Relaxed structures: MgBi2O4

Films of MgBi2O4 with (010) faces were cut to different thicknesses. Each has the bulk's composition, and bare surfaces. Indices refer to the conventional cell of the ordered crystal (C2/m). The in-plane lattice was held at the bulk's, and all atoms relaxed.

MgBi2O4 (C2/m), relaxed in r2SCAN+D4:
{"group": "C2/m", "cell": {"a": 10.242, "b": 3.355, "c": 6.666, "beta": 115.34}, "sites": [["Bi", "4i", 0.2032, 0.5, 0.2245], ["Mg", "2d", 0, 0.5, 0.5], ["O", "4i", 0.122, 0, 0.4492], ["O", "4i", 0.1683, 0.5, 0.8067]]}

The (010) surface of MgBi2O4 (C2/m), 5.0 Å film, relaxed in HSE06:
21
Lattice="9.6563 -0.0367 0 -1.6125 6.5308 0 0 0 16.3631" pbc="T T F"
Bi 7.432 0.359 6.518
Bi 0.612 6.135 6.518
O 0.901 2.522 6.61
O 7.142 3.972 6.61
O 5.647 1.171 6.719
O 2.397 5.323 6.719
Mg -0.806 3.265 6.871
Mg 4.828 -0.018 8.182
O 2.773 0.81 8.182
O 8.121 1.688 8.182
Bi 2.127 3.133 8.182
Bi 5.917 3.362 8.182
O -0.077 4.807 8.182
O 5.271 5.685 8.182
Mg -0.806 3.265 9.492
O 5.647 1.171 9.644
O 2.397 5.323 9.644
Bi 7.432 0.359 9.846
O 0.901 2.522 9.754
O 7.142 3.972 9.754
Bi 0.612 6.135 9.846

The (010) surface of MgBi2O4 (C2/m), 5.0 Å film, relaxed in PBEsol:
21
Lattice="9.6185 -0.0006 0 -1.5821 6.423 0 0 0 16.3631" pbc="T T F"
Bi 7.487 0.244 6.512
Bi 0.55 6.179 6.512
O 0.914 2.369 6.597
O 7.123 4.053 6.597
O 5.696 1.138 6.676
O 2.341 5.285 6.676
Mg -0.791 3.212 6.835
Mg 4.809 0 8.182
O 2.832 0.899 8.182
O 8.079 1.726 8.182
Bi 2.085 3.202 8.182
Bi 5.952 3.22 8.182
O -0.042 4.697 8.182
O 5.205 5.524 8.182
Mg -0.791 3.212 9.528
O 5.696 1.138 9.687
O 2.341 5.285 9.687
O 0.914 2.369 9.766
O 7.123 4.053 9.766
Bi 7.487 0.244 9.851
Bi 0.55 6.179 9.851

The (010) surface of MgBi2O4 (C2/m), 5.0 Å film, relaxed in r2SCAN:
21
Lattice="9.6048 -0.0275 0 -1.5978 6.5086 0 0 0 16.3631" pbc="T T F"
Bi 7.415 0.342 6.505
Bi 0.591 6.139 6.505
O 0.901 2.462 6.6
O 7.106 4.02 6.6
O 5.62 1.172 6.705
O 2.387 5.309 6.705
Mg -0.799 3.254 6.861
Mg 4.802 -0.014 8.182
O 2.78 0.819 8.182
O 8.067 1.723 8.182
Bi 2.119 3.132 8.182
Bi 5.888 3.349 8.182
O -0.06 4.758 8.182
O 5.227 5.662 8.182
Mg -0.799 3.254 9.502
O 5.62 1.172 9.658
O 2.387 5.309 9.658
O 0.901 2.462 9.763
O 7.106 4.02 9.763
Bi 7.415 0.342 9.858
Bi 0.591 6.139 9.858

The (010) surface of MgBi2O4 (C2/m), 5.0 Å film, relaxed in r2SCAN+D4:
21
Lattice="9.5344 -0.0209 0 -1.5817 6.4755 0 0 0 16.3631" pbc="T T F"
Bi 7.378 0.324 6.504
Bi 0.574 6.13 6.504
O 0.905 2.433 6.6
O 7.048 4.022 6.6
O 5.587 1.169 6.699
O 2.366 5.286 6.699
Mg -0.791 3.238 6.859
Mg 4.767 -0.01 8.182
O 2.768 0.826 8.182
O 8.015 1.719 8.182
Bi 2.115 3.133 8.182
Bi 5.838 3.321 8.182
O -0.063 4.736 8.182
O 5.185 5.629 8.182
Mg -0.791 3.238 9.504
O 5.587 1.169 9.664
O 2.366 5.286 9.664
O 0.905 2.433 9.763
O 7.048 4.022 9.763
Bi 7.378 0.324 9.859
Bi 0.574 6.13 9.859

The (010) surface of MgBi2O4 (C2/m), 6.7 Å film, relaxed in HSE06:
28
Lattice="9.6563 -0.0367 0 -1.6125 6.5308 0 0 0 18.0446" pbc="T T F"
O 0.853 2.322 6.448
O 7.191 4.172 6.448
Bi 7.447 0.367 6.704
Bi 0.597 6.127 6.704
O 5.603 1.239 6.775
Mg -0.806 3.265 6.807
O 2.441 5.255 6.775
Bi 2.078 3.23 7.796
Bi 5.965 3.264 7.796
O 7.924 1.996 8.042
O 0.119 4.498 8.042
Mg 4.828 -0.018 8.221
O 2.917 0.742 8.274
O 5.127 5.752 8.274
O 1.105 2.505 9.77
Mg -0.806 3.265 9.823
O 6.939 3.989 9.77
O 5.754 1.215 10.003
O 2.29 5.28 10.003
Bi 1.944 0.017 10.249
Bi 6.1 6.477 10.249
Mg 4.828 -0.018 11.237
O 8.075 1.971 11.269
Bi 6.231 2.844 11.34
Bi 1.813 3.65 11.34
O -0.031 4.523 11.269
O 3.169 0.925 11.596
O 4.875 5.569 11.596

The (010) surface of MgBi2O4 (C2/m), 6.7 Å film, relaxed in PBEsol:
28
Lattice="9.6185 -0.0006 0 -1.5821 6.423 0 0 0 18.0446" pbc="T T F"
O 0.86 2.211 6.504
O 7.176 4.212 6.504
Bi 7.499 0.333 6.691
O 5.631 1.226 6.707
O 2.406 5.196 6.707
Bi 0.538 6.089 6.691
Mg -0.791 3.212 6.858
Bi 2.098 3.211 7.836
Bi 5.938 3.212 7.836
O 7.925 1.969 8.106
O 0.111 4.454 8.106
Mg 4.809 0 8.158
O 2.92 0.797 8.257
O 5.117 5.625 8.257
O 1.099 2.414 9.787
O 6.938 4.009 9.787
O 5.712 1.242 9.939
Mg -0.791 3.212 9.886
O 2.325 5.181 9.939
Bi 1.92 0.001 10.208
Bi 6.116 6.422 10.208
Mg 4.809 0 11.187
O 8.006 1.984 11.338
O 0.03 4.438 11.338
Bi 6.138 2.877 11.354
Bi 1.899 3.545 11.354
O 3.158 1 11.541
O 4.879 5.422 11.541

The (010) surface of MgBi2O4 (C2/m), 6.7 Å film, relaxed in r2SCAN:
28
Lattice="9.6048 -0.0275 0 -1.5978 6.5086 0 0 0 18.0446" pbc="T T F"
O 0.856 2.292 6.463
O 7.15 4.189 6.463
Bi 7.431 0.367 6.695
Bi 0.576 6.114 6.695
O 5.57 1.237 6.769
Mg -0.799 3.254 6.821
O 2.437 5.245 6.769
Bi 2.1 3.217 7.81
Bi 5.907 3.265 7.81
O 7.9 1.994 8.069
O 0.107 4.487 8.069
Mg 4.802 -0.014 8.231
O 2.897 0.76 8.27
O 5.11 5.722 8.27
O 1.106 2.481 9.774
Mg -0.799 3.254 9.814
O 6.901 4 9.774
O 5.708 1.219 9.976
O 2.299 5.262 9.976
Bi 1.904 0.024 10.235
Bi 6.103 6.457 10.235
Mg 4.802 -0.014 11.224
O 8.038 1.977 11.275
Bi 6.177 2.846 11.349
Bi 1.83 3.635 11.349
O -0.031 4.505 11.275
O 3.147 0.948 11.582
O 4.86 5.533 11.582

The (010) surface of MgBi2O4 (C2/m), 8.4 Å film, relaxed in HSE06:
35
Lattice="9.6563 -0.0367 0 -1.6125 6.5308 0 0 0 19.7262" pbc="T T F"
Bi 7.341 0.387 6.528
O 0.878 2.426 6.541
O 7.166 4.068 6.541
Bi 0.703 6.107 6.528
O 5.551 1.249 6.788
O 2.493 5.245 6.788
Mg -0.806 3.265 6.908
Bi 2.074 3.225 7.988
Bi 5.97 3.269 7.988
O 2.861 0.846 8.086
O 7.959 1.866 8.072
O 0.084 4.628 8.072
O 5.183 5.649 8.086
Mg 4.828 -0.018 8.299
Bi 7.682 0.155 9.863
O 5.787 0.974 9.863
O 0.985 2.529 9.863
Mg -0.806 3.265 9.863
O 7.059 3.965 9.863
O 2.256 5.52 9.863
Bi 0.361 6.34 9.863
Mg 4.828 -0.018 11.427
O 2.861 0.846 11.641
O 5.183 5.649 11.641
O 7.959 1.866 11.654
Bi 2.074 3.225 11.738
Bi 5.97 3.269 11.738
O 0.084 4.628 11.654
Mg -0.806 3.265 12.818
O 5.551 1.249 12.939
O 2.493 5.245 12.939
Bi 7.341 0.387 13.198
O 0.878 2.426 13.185
O 7.166 4.068 13.185
Bi 0.703 6.107 13.198

The (010) surface of MgBi2O4 (C2/m), 8.4 Å film, relaxed in PBEsol:
35
Lattice="9.6185 -0.0006 0 -1.5821 6.423 0 0 0 19.7262" pbc="T T F"
Bi 7.413 0.279 6.535
Bi 0.624 6.143 6.535
O 0.899 2.303 6.567
O 7.137 4.119 6.567
O 5.606 1.201 6.716
O 2.43 5.222 6.716
Mg -0.791 3.212 6.891
Bi 5.951 3.158 7.997
Bi 2.085 3.265 7.997
O 2.909 0.916 8.116
O 7.968 1.855 8.093
O 0.068 4.568 8.093
O 5.128 5.506 8.116
Mg 4.809 0 8.269
Bi 7.675 0.115 9.863
O 5.764 1.016 9.863
O 1.018 2.472 9.863
Mg -0.791 3.212 9.863
O 7.018 3.951 9.863
O 2.272 5.406 9.863
Bi 0.362 6.308 9.863
Mg 4.809 0 11.457
O 2.909 0.916 11.61
O 7.968 1.855 11.633
O 0.068 4.568 11.633
O 5.128 5.506 11.61
Bi 5.951 3.158 11.729
Bi 2.085 3.265 11.729
Mg -0.791 3.212 12.835
O 5.606 1.201 13.011
O 2.43 5.222 13.011
Bi 7.413 0.279 13.191
O 0.899 2.303 13.159
O 7.137 4.119 13.159
Bi 0.624 6.143 13.191

The (010) surface of MgBi2O4 (C2/m), 8.4 Å film, relaxed in r2SCAN:
35
Lattice="9.6048 -0.0275 0 -1.5978 6.5086 0 0 0 19.7262" pbc="T T F"
Bi 7.333 0.369 6.521
O 0.884 2.392 6.543
O 7.123 4.089 6.543
Bi 0.674 6.112 6.521
O 5.53 1.242 6.767
O 2.477 5.239 6.767
Mg -0.799 3.254 6.906
Bi 2.089 3.225 7.992
Bi 5.918 3.256 7.992
O 2.863 0.859 8.09
O 7.932 1.876 8.089
O 0.075 4.606 8.089
O 5.144 5.622 8.09
Mg 4.802 -0.014 8.293
Bi 7.665 0.152 9.863
O 5.754 0.992 9.863
O 0.995 2.498 9.863
Mg -0.799 3.254 9.863
O 7.012 3.983 9.863
O 2.253 5.489 9.863
Bi 0.342 6.33 9.863
Mg 4.802 -0.014 11.433
O 2.863 0.859 11.637
O 7.932 1.876 11.638
O 0.075 4.606 11.638
O 5.144 5.622 11.637
Bi 2.089 3.225 11.734
Bi 5.918 3.256 11.734
Mg -0.799 3.254 12.821
O 5.53 1.242 12.959
O 2.477 5.239 12.959
Bi 7.333 0.369 13.205
O 0.884 2.392 13.183
O 7.123 4.089 13.183
Bi 0.674 6.112 13.205
